Computed properties of Au4Cu (C2/m)

The starting structure is that of Au (Fm-3m), with 1/5 of the Au replaced by Cu in one ordered arrangement.

The geometry is from PBE (VASP, 500 eV cutoff) under symmetry constraints. Values from the machine-learned potential PET-OMat-S follow a separate relaxation.

Computing times, on virtual CPUs of a shared server
Method | k-points | One run
PBE (VASP) | 14×14×14 | 4.1 min on 8 CPUs
PET-OMat-S | n/a | under 1 s on 1 CPU
One run is the wall time to compute the 5-atom cell from scratch, at fixed geometry with those k-points, plus any analysis of its bands, orbitals and charges, which differs between methods.

The density of states is a broadened average over interpolated bands, and can be 20% or more from the value at the Fermi level itself. The k-mesh alone can make changes of about 3% in the density of states, so its trend here is hardly resolved.

The crystal is monoclinic (C2/m). Its primitive cell in POSCAR format:
Au4Cu
1.0
-2.9273 0 0
1.4636 4.9327 -0.0006
1.4636 0.8009 -5.8308
Cu Au
1 4
Direct
0 0.5 0.5
0.4107 0.6998 0.1217
0.5893 0.3002 0.8783
0.2165 0.1273 0.3057
0.7835 0.8727 0.6943

At 0 K, PET-OMat-S finds no imaginary vibration in a supercell of 80 atoms.

Property | PBE | PET-OMat-S
Formation energy (eV/atom) | −0.016 | −0.022
Volume per atom (Å³) | 16.84 | 16.80
Bulk modulus (GPa) | n/a | 134
Density of states at E_F (states/eV per atom) | 0.28 | n/a

It has no band gap in PBE. The force field EAM disagrees on the bulk modulus, giving 180 GPa.

A sample of this composition has been made, with a cell that fits Fm-3m (Lu et al., 1966).